Relaxed structures: BiSbO4

In BiSbO4 at 5 GPa, every Sb atom was replaced by V or Ta. Each began in the structure of BiSbO4, and the atoms and the lattice relaxed at 5 GPa within its symmetry.

BiVO4 (P-1), at 5 GPa, relaxed in PBEsol:
{"group": "P-1", "cell": {"a": 5.255, "b": 7.059, "c": 7.888, "alpha": 105.15, "beta": 90.35, "gamma": 92.53}, "sites": [["Bi", "2i", 0.2515, 0.8569, 0.6067], ["Bi", "2i", 0.2727, 0.7952, 0.1168], ["O", "2i", 0.0044, 0.8952, 0.3309], ["O", "2i", 0.0421, 0.834, 0.8616], ["O", "2i", 0.0819, 0.5466, 0.2465], ["O", "2i", 0.1803, 0.3251, 0.4516], ["O", "2i", 0.2828, 0.3275, 0.9627], ["O", "2i", 0.4306, 0.5416, 0.7336], ["O", "2i", 0.4352, 0.101, 0.1732], ["O", "2i", 0.4649, 0.1566, 0.6453], ["V", "2i", 0.2186, 0.3464, 0.6654], ["V", "2i", 0.238, 0.3063, 0.1671]]}

BiTaO4 (P-1), at 5 GPa, relaxed in PBEsol:
{"group": "P-1", "cell": {"a": 5.493, "b": 7.547, "c": 7.655, "alpha": 77.83, "beta": 89.99, "gamma": 86.87}, "sites": [["Bi", "2i", 0.2363, 0.1253, 0.6127], ["Bi", "2i", 0.2879, 0.1738, 0.1071], ["O", "2i", 0.0103, 0.1061, 0.3234], ["O", "2i", 0.0361, 0.165, 0.8701], ["O", "2i", 0.0877, 0.4449, 0.2188], ["O", "2i", 0.1445, 0.6757, 0.4452], ["O", "2i", 0.3128, 0.6646, 0.9483], ["O", "2i", 0.4288, 0.4445, 0.7086], ["O", "2i", 0.4467, 0.8946, 0.1713], ["O", "2i", 0.4596, 0.8445, 0.6338], ["Ta", "2i", 0.2224, 0.6565, 0.6949], ["Ta", "2i", 0.2478, 0.6754, 0.1948]]}
